BaCu2In (Pmma)

BaCu2In was derived from CaCu2In (Pmma) by replacing Ca by Ba.

The geometry is from r2SCAN (500 eV cutoff) under symmetry constraints. Values from the hybrid HSE12s, PBEsol and the machine-learned potential SevenNet-l3i5 follow a separate relaxation.

Computing times, on virtual CPUs of a shared Intel Xeon server
Method | k-points | One run
r2SCAN | 7×9×5 | 3.8 min on 2 CPUs
PBEsol | 7×9×5 | 2.9 min on 1 CPU
r2SCAN (second run) | 7×9×5 | 2.6 min on 2 CPUs
HSE12s | 6×7×4 | 3.1 min on 8 CPUs
SevenNet-l3i5 | n/a | under 1 s on 1 CPU
One run is the wall time to compute the 8-atom cell from scratch, at fixed geometry with those k-points, plus any analysis of its bands, orbitals and charges, which differs between methods.

HSE12s tends to make a metal's bands too wide and its moments too large, so a GGA is often nearer to measurement. HSE12s is a refit of the screened hybrid HSE06, with more exact exchange of half the range. The density of states is a broadened average over interpolated bands, and can be 20% or more from the value at the Fermi level itself.

Formation energy (eV/atom): r2SCAN gives −0.182, PBEsol gives −0.146, SevenNet-l3i5 gives −0.146
Volume per atom (Å³): r2SCAN gives 23.73, HSE12s gives 24.82, PBEsol gives 22.55, SevenNet-l3i5 gives 23.88
Bulk modulus (GPa): PBEsol gives 46, SevenNet-l3i5 gives 40
Density of states within 0.4 eV of E_F (states/eV per atom): r2SCAN gives 0.55, HSE12s gives 0.50, PBEsol gives 0.58
Shear modulus (GPa): PBEsol gives 20, SevenNet-l3i5 gives 15
Debye temperature from elasticity (K): PBEsol gives 200, SevenNet-l3i5 gives 172

It has no band gap in r2SCAN. It has none in HSE12s either.

At 0 K, r2SCAN finds no imaginary vibration at the zone centre.

The crystal is orthorhombic (Pmma). Its primitive cell in POSCAR format:
BaCu2In
1.0
5.797 0 0
0 4.0418 0
0 0 8.1009
Ba Cu In
2 4 2
Direct
0.75 0 0.3225
0.25 0 0.6775
0.5 0.5 0
0 0.5 0
0.75 0 0.9322
0.25 0 0.0678
0.75 0.5 0.7162
0.25 0.5 0.2838